Relaxed structures: K3NaP2O6F2

One point defect at a time was put into K3NaP2O6F2: F vacancy; P interstitial. The perfect cell has 42 atoms. Its lattice was held, and the atoms relaxed.

K3NaP2O6F2 (P-3m1), relaxed in HSE06:
{"group": "P-3m1", "cell": {"a": 5.789, "c": 7.425}, "sites": [["F", "2d", "1/3", "2/3", 0.9728], ["K", "1a", 0, 0, 0], ["K", "2d", "1/3", "2/3", 0.329], ["Na", "1b", 0, 0, 0.5], ["O", "6i", 0.1874, 0.3748, 0.706], ["P", "2d", "1/3", "2/3", 0.7544]]}

K3NaP2O6F2 (P-3m1), relaxed in PBEsol:
{"group": "P-3m1", "cell": {"a": 5.741, "c": 7.369}, "sites": [["F", "2d", "1/3", "2/3", 0.9775], ["K", "1a", 0, 0, 0], ["K", "2d", "1/3", "2/3", 0.3311], ["Na", "1b", 0, 0, 0.5], ["O", "6i", 0.1851, 0.3701, 0.7062], ["P", "2d", "1/3", "2/3", 0.7552]]}

K3NaP2O6F2 (P-3m1), relaxed in r2SCAN+D3(BJ):
{"group": "P-3m1", "cell": {"a": 5.688, "c": 7.293}, "sites": [["F", "2d", "1/3", "2/3", 0.9797], ["K", "1a", 0, 0, 0], ["K", "2d", "1/3", "2/3", 0.3335], ["Na", "1b", 0, 0, 0.5], ["O", "6i", 0.1848, 0.3695, 0.7068], ["P", "2d", "1/3", "2/3", 0.7566]]}

A neutral F vacancy in K3NaP2O6F2 (P-3m1), 42-atom cell, spin-polarized, relaxed in HSE06:
{"group": "R3", "cell": {"a": 10.027, "c": 22.274}, "sites": [["F", "3a", 0, 0, 0.3426], ["F", "3a", 0, 0, 0.678], ["F", "9b", 0.0049, 0.3491, 0.9912], ["K", "3a", 0, 0, 0.2207], ["K", "3a", 0, 0, 0.5577], ["K", "3a", 0, 0, 0.8968], ["K", "9b", 0.0003, 0.659, 0.0012], ["K", "9b", 0.0011, 0.33, 0.1095], ["Na", "9b", 0.0027, 0.6685, 0.5003], ["O", "9b", 0.0012, 0.4806, 0.5704], ["O", "9b", 0.0044, 0.8564, 0.4317], ["O", "9b", 0.1441, 0.3335, 0.2312], ["O", "9b", 0.147, 0.1448, 0.767], ["O", "9b", 0.1473, 0.3347, 0.5729], ["O", "9b", 0.1475, 0.1459, 0.0947], ["P", "3a", 0, 0, 0.0759], ["P", "3a", 0, 0, 0.4155], ["P", "3a", 0, 0, 0.7511], ["P", "9b", 0.0005, 0.3325, 0.252]]}

A neutral F vacancy in K3NaP2O6F2 (P-3m1), 42-atom cell, spin-polarized, relaxed in PBEsol:
{"group": "R3", "cell": {"a": 9.945, "c": 22.107}, "sites": [["F", "3a", 0, 0, 0.0103], ["F", "3a", 0, 0, 0.6751], ["F", "9b", 0.0049, 0.349, 0.3268], ["K", "3a", 0, 0, 0.2308], ["K", "3a", 0, 0, 0.5541], ["K", "3a", 0, 0, 0.8911], ["K", "9b", 0.0005, 0.6585, 0.3351], ["K", "9b", 0.001, 0.3302, 0.4443], ["Na", "9b", 0.0027, 0.6683, 0.8344], ["O", "9b", 0.0013, 0.4831, 0.9045], ["O", "9b", 0.0044, 0.8541, 0.7657], ["O", "9b", 0.1463, 0.3335, 0.5653], ["O", "9b", 0.1494, 0.1472, 0.1008], ["O", "9b", 0.1498, 0.3349, 0.907], ["O", "9b", 0.1499, 0.1484, 0.4288], ["P", "3a", 0, 0, 0.0847], ["P", "3a", 0, 0, 0.4095], ["P", "3a", 0, 0, 0.7493], ["P", "9b", 0.0004, 0.3325, 0.5863]]}

A neutral F vacancy in K3NaP2O6F2 (P-3m1), 42-atom cell, spin-polarized, relaxed in r2SCAN:
{"group": "R3", "cell": {"a": 9.925, "c": 22.051}, "sites": [["F", "3a", 0, 0, 0.3411], ["F", "3a", 0, 0, 0.6765], ["F", "9b", 0.0042, 0.3482, 0.9926], ["K", "3a", 0, 0, 0.2198], ["K", "3a", 0, 0, 0.5568], ["K", "3a", 0, 0, 0.8963], ["K", "9b", 0.0004, 0.6579, 0.0009], ["K", "9b", 0.0009, 0.3303, 0.1104], ["Na", "9b", 0.0022, 0.668, 0.5002], ["O", "9b", 0.0008, 0.4821, 0.5704], ["O", "9b", 0.0038, 0.8543, 0.4316], ["O", "9b", 0.1462, 0.3333, 0.2316], ["O", "9b", 0.1486, 0.3344, 0.5725], ["O", "9b", 0.1487, 0.1467, 0.7668], ["O", "9b", 0.1492, 0.1478, 0.0949], ["P", "3a", 0, 0, 0.0756], ["P", "3a", 0, 0, 0.4151], ["P", "3a", 0, 0, 0.7507], ["P", "9b", 0.0007, 0.3325, 0.2522]]}

A neutral F vacancy in K3NaP2O6F2 (P-3m1), 42-atom cell, spin-polarized, relaxed in r2SCAN+D3(BJ):
{"group": "R3", "cell": {"a": 9.852, "c": 21.879}, "sites": [["F", "3a", 0, 0, 0.3402], ["F", "3a", 0, 0, 0.6758], ["F", "9b", 0.0042, 0.3488, 0.9934], ["K", "3a", 0, 0, 0.219], ["K", "3a", 0, 0, 0.5563], ["K", "3a", 0, 0, 0.8967], ["K", "9b", 0.0003, 0.6575, 0.0008], ["K", "9b", 0.0008, 0.3303, 0.1109], ["Na", "9b", 0.0022, 0.6679, 0.5001], ["O", "9b", 0.0001, 0.4805, 0.8983], ["O", "9b", 0.0007, 0.483, 0.5707], ["O", "9b", 0.0037, 0.8534, 0.4314], ["O", "9b", 0.1495, 0.3343, 0.5727], ["O", "9b", 0.1496, 0.1476, 0.7667], ["O", "9b", 0.1501, 0.1487, 0.0944], ["P", "3a", 0, 0, 0.0748], ["P", "3a", 0, 0, 0.4147], ["P", "3a", 0, 0, 0.7505], ["P", "9b", 0.0008, 0.3325, 0.2526]]}

A neutral P interstitial in K3NaP2O6F2 (P-3m1), 42-atom cell, spin-polarized, relaxed in HSE06:
43
Lattice="5.7892 0 7.4245 -2.8946 5.0136 7.4245 -2.8946 -5.0136 7.4245" pbc="T T T"
Na -0.021 -0.005 3.661
O -0.254 2.058 4.625
O -1.576 -0.988 5.281
O 1.434 -0.944 5.418
F 0.432 2.466 7.372
K -0.055 -0.093 7.516
K 5.625 -0.061 7.464
F 0.097 -3.029 7.629
F 2.939 1.406 7.584
F -2.968 1.607 7.738
P 0.031 -3.286 9.226
P 2.925 1.629 9.18
O -1.185 -4.149 9.431
P -2.841 1.68 9.36
K -2.847 -1.841 9.504
O 4.17 0.886 9.597
O 1.65 0.971 9.647
O -2.746 3.154 9.643
O -0.117 -1.879 9.748
O -1.603 0.885 9.657
K 2.88 -1.595 9.789
K 0.061 3.347 9.84
Na -0.016 -0.024 11.157
O 1.753 -1.069 12.191
K 2.665 1.475 12.324
O 1.002 4.145 12.343
K -0.022 -3.339 12.378
P -3.5 -1.52 12.387
K -2.957 1.802 12.455
O -0.139 1.905 12.639
O -4.931 -1.246 12.79
O 2.957 -3.194 12.863
P 2.9 -1.693 12.927
P -0.129 3.38 12.959
O -0.848 -1.131 13.429
P -2.173 -1.05 14.146
F 2.568 -1.368 14.482
F 0.199 3.396 14.556
K 0.362 0.375 15.091
O 0.079 -1.893 16.811
O -1.548 1.081 16.991
O 1.667 1.053 17.271
Na -0.129 0.04 18.535

A neutral P interstitial in K3NaP2O6F2 (P-3m1), 42-atom cell, spin-polarized, relaxed in PBEsol:
43
Lattice="5.7415 0 7.3689 -2.8707 4.9723 7.3689 -2.8707 -4.9723 7.3689" pbc="T T T"
Na -0.008 0.003 3.642
O -0.19 2.07 4.587
O -1.552 -0.966 5.238
O 1.396 -0.932 5.388
F 0.403 2.429 7.344
K 5.562 -0.051 7.415
F 0.08 -3.013 7.527
K -0.062 -0.105 7.47
F 2.923 1.387 7.501
F -2.935 1.584 7.643
P 0.031 -3.267 9.143
P 2.892 1.627 9.113
P -2.814 1.671 9.281
O -1.191 -4.137 9.363
K -2.821 -1.82 9.445
O 4.149 0.889 9.548
O -1.568 0.871 9.587
O 1.61 0.957 9.578
O -2.721 3.158 9.556
O -0.114 -1.847 9.661
K 2.856 -1.58 9.722
K 0.059 3.316 9.779
Na -0.034 -0.023 11.086
O 1.713 -1.08 12.087
K 2.66 1.438 12.218
O 1.001 4.135 12.24
K -0.05 -3.309 12.267
P -3.476 -1.463 12.288
K -2.927 1.784 12.336
O -0.131 1.867 12.548
O -4.921 -1.269 12.741
O 2.952 -3.208 12.759
P 2.876 -1.696 12.825
P -0.128 3.354 12.866
O -0.823 -1.115 13.346
P -2.152 -1.025 14.082
F 2.534 -1.373 14.397
F 0.211 3.37 14.479
K 0.375 0.396 14.97
O 0.062 -1.84 16.677
O -1.508 1.059 16.842
O 1.635 1.042 17.142
Na -0.113 0.028 18.391

A neutral P interstitial in K3NaP2O6F2 (P-3m1), 42-atom cell, spin-polarized, relaxed in r2SCAN:
43
Lattice="5.7301 0 7.3503 -2.865 4.9624 7.3503 -2.865 -4.9624 7.3503" pbc="T T T"
Na -0.017 0.003 3.608
O -0.156 2.033 4.585
O -1.553 -0.964 5.201
O 1.436 -0.921 5.284
K -0.028 -0.106 7.423
K 5.522 -0.103 7.356
F 0.334 2.434 7.369
F 0.193 -2.972 7.524
F 2.858 1.328 7.491
F -2.96 1.638 7.621
P 0.024 -3.251 9.119
P 2.857 1.612 9.086
O -1.206 -4.111 9.247
P -2.812 1.674 9.254
K -2.844 -1.832 9.37
O -1.559 0.89 9.52
O 4.116 0.891 9.515
O -0.14 -1.847 9.646
O 1.589 0.957 9.578
O -2.742 3.147 9.557
K 2.862 -1.579 9.714
K 0.036 3.328 9.783
Na -0.036 -0.018 11.035
O 1.711 -1.025 12.044
K 0.003 -3.347 12.228
P -3.35 -1.474 12.241
K 2.675 1.5 12.204
K -2.964 1.758 12.325
O 1.072 4.032 12.312
O -0.167 1.831 12.533
O -4.79 -1.174 12.612
O 2.89 -3.152 12.769
P 2.851 -1.645 12.793
P -0.13 3.309 12.846
O -0.745 -1.232 13.423
P -2.098 -1.054 14.069
F 2.527 -1.26 14.343
F 0.092 3.328 14.469
K 0.356 0.445 14.933
O 0.034 -1.851 16.606
O -1.547 1.051 16.878
O 1.65 1.019 17.101
Na -0.112 0.02 18.333

A neutral P interstitial in K3NaP2O6F2 (P-3m1), 42-atom cell, spin-polarized, relaxed in r2SCAN+D3(BJ):
43
Lattice="5.6878 0 7.2928 -2.8439 4.9258 7.2928 -2.8439 -4.9258 7.2928" pbc="T T T"
Na -0.012 0.005 3.576
O -0.12 2.016 4.552
O -1.537 -0.951 5.153
O 1.425 -0.907 5.228
K 5.473 -0.117 7.297
F 0.302 2.421 7.329
F 0.219 -2.941 7.448
K -0.025 -0.104 7.358
F 2.824 1.298 7.421
F -2.939 1.64 7.545
P 0.023 -3.227 9.036
P 2.825 1.601 9.011
O -1.208 -4.087 9.143
P -2.788 1.662 9.176
K -2.829 -1.82 9.29
O -1.536 0.88 9.435
O 4.086 0.888 9.445
O 1.561 0.948 9.511
O -2.724 3.132 9.486
O -0.147 -1.827 9.566
K 2.846 -1.568 9.646
K 0.03 3.309 9.721
Na -0.053 -0.023 10.957
O 1.687 -1.021 11.941
K 0.002 -3.332 12.119
P -3.296 -1.455 12.142
K 2.663 1.491 12.108
K -2.951 1.736 12.222
O 1.084 3.99 12.231
O -0.174 1.801 12.442
O -4.738 -1.158 12.505
O 2.866 -3.135 12.695
P 2.825 -1.629 12.699
P -0.13 3.278 12.752
O -0.718 -1.244 13.344
P -2.072 -1.041 13.977
F 2.503 -1.216 14.238
F 0.074 3.3 14.375
K 0.35 0.461 14.816
O 0.021 -1.825 16.463
O -1.535 1.036 16.756
O 1.637 1.003 16.969
Na -0.108 0.013 18.186
